Monoclinic SnHf6Ge7 from first principles

SnHf6Ge7 was modelled from SnSi6Ge7 (C2; itself made from SiGe by substitution) by replacing Si by Hf.

Method
PBEsol: plane-wave DFT, gave the structure
PET-OMat-S: machine-learned potential, relaxed for itself
r2SCAN: meta-GGA DFT, at the PBEsol geometry

Computing times, on virtual CPUs of a shared Intel Xeon (Granite Rapids) server
Method | k-points | One run
PBEsol | 6×6×4 | 83 s on 4 CPUs
r2SCAN | 6×6×4 | 3.5 min on 2 CPUs
PET-OMat-S | n/a | under 1 s on 1 CPU
One run is the wall time to compute the 14-atom cell from scratch, at fixed geometry with those k-points, plus any analysis of its bands, orbitals and charges, which differs between methods.

The cell's proportions changed by 124% as it relaxed. A machine-learned potential finds that this structure, once disturbed, distorts and gains at least 49 meV per atom. The density of states is a broadened average over interpolated bands, and can be 20% or more from the value at the Fermi level itself.

Structure
The crystal is monoclinic (C2/m). Its primitive cell in extended XYZ format, in Å:
14
Lattice="-2.5092 -3.5316 6.9117 2.5092 -3.5316 6.9117 0 9.2248 -3.3961" pbc="T T T"
Hf 0.448 2.296 8.165
Hf -2.061 2.551 5.571
Hf 0.448 2.793 3.008
Hf 0.448 -0.631 7.42
Hf -2.061 -0.389 4.856
Hf 0.448 -0.134 2.262
Ge -2.061 3.964 3.257
Ge 0.448 4.331 0.671
Ge 0.448 1.081 5.214
Ge 0.448 -2.17 9.756
Ge -2.061 -1.803 7.17
Ge 0.448 -1.722 4.601
Ge 0.448 3.883 5.826
Sn 0.448 -3.532 6.912

Properties
Method | Formation energy (eV/atom) | Volume per atom (Å³) | Density of states within 0.4 eV of E_F (states/eV per atom)
PBEsol | −0.363 | 18.56 | 0.57
PET-OMat-S | −0.307 | 19.45 | n/a
r2SCAN | n/a | n/a | 0.51

It has no band gap in PBEsol, and the states at the Fermi level are mainly Hf d and Ge p.

Stability
At 0 K, PET-OMat-S finds it unstable against strain.